Sc3MoN (Pm-3m)

This crystal was built from Sc3InN (Pm-3m) by replacing In by Mo.

VASP relaxed the cell in PBEsol, with PBE PAW potentials (N, Sc_sv, Mo_sv), a 520 eV cutoff, Gaussian smearing of 0.1 eV. A copy was also relaxed with the machine-learned potential PET-OMat-S.

Computing times, on virtual CPUs of a shared server
Method | k-points | One run
PBEsol (VASP) | 8×8×8 | 40 s on 1 CPU
PET-OMat-S | n/a | under 1 s on 1 CPU
One run is the wall time to compute the 5-atom cell from scratch, at fixed geometry with those k-points, plus any analysis of its bands, orbitals and charges, which differs between methods.

A machine-learned potential finds that this structure, once disturbed, distorts and gains at least 8 meV per atom. The density of states is a broadened average over interpolated bands, and can be 20% or more from the value at the Fermi level itself.

Cubic, Pm-3m (No. 221), with a = 4.347 Å
N 1b (1/2, 1/2, 1/2)
Sc 3c (0, 1/2, 1/2)
Mo 1a (0, 0, 0)

Formation energy (eV/atom): PBEsol gives −0.598, PET-OMat-S gives −0.545
Volume per atom (Å³): PBEsol gives 16.43, PET-OMat-S gives 17.00
Bulk modulus (GPa): PBEsol gives 129, PET-OMat-S gives 113
Density of states at E_F (states/eV per atom): PBEsol gives 1.03
Shear modulus (GPa): PBEsol gives 59, PET-OMat-S gives 55
Highest phonon at Γ (cm⁻¹): PBEsol gives 458, PET-OMat-S gives 435

It has no band gap in PBEsol, and the states at the Fermi level are mainly Mo d and Sc d.

At 0 K, PBEsol finds no imaginary vibration at the zone centre, though PET-OMat-S finds it unstable, with imaginary vibration in a supercell of 40 atoms (down to 71i cm⁻¹).